Relaxed structures: Pb2HfTiO6

In Pb2HfTiO6, every Ti atom was replaced by Zr, Nb, Ru or Sn. Each began in the structure of Pb2HfTiO6, and the atoms and the lattice relaxed within its symmetry.

Pb2HfTiO6 (Fm-3m), unstable to distortion according to a learned potential, relaxed in PBEsol (VASP):
{"group": "Fm-3m", "cell": {"a": 8.022}, "sites": [["Hf", "4a", 0, 0, 0], ["O", "24e", 0, 0, 0.2564], ["Pb", "8c", 0.25, 0.25, 0.25], ["Ti", "4b", 0, 0, 0.5]]}

Pb2HfSnO6 (Fm-3m), unstable to distortion according to a learned potential, relaxed in PBEsol (VASP):
{"group": "Fm-3m", "cell": {"a": 8.178}, "sites": [["Hf", "4a", 0, 0, 0], ["O", "24e", 0, 0, 0.2502], ["Pb", "8c", 0.25, 0.25, 0.25], ["Sn", "4b", 0, 0, 0.5]]}

Pb2HfZrO6 (Fm-3m), held on the lattice of Pb2HfTiO6, relaxed in PBEsol (VASP):
{"group": "Fm-3m", "cell": {"a": 8.022}, "sites": [["Hf", "4a", 0, 0, 0], ["O", "24e", 0, 0, 0.249], ["Pb", "8c", 0.25, 0.25, 0.25], ["Zr", "4b", 0, 0, 0.5]]}
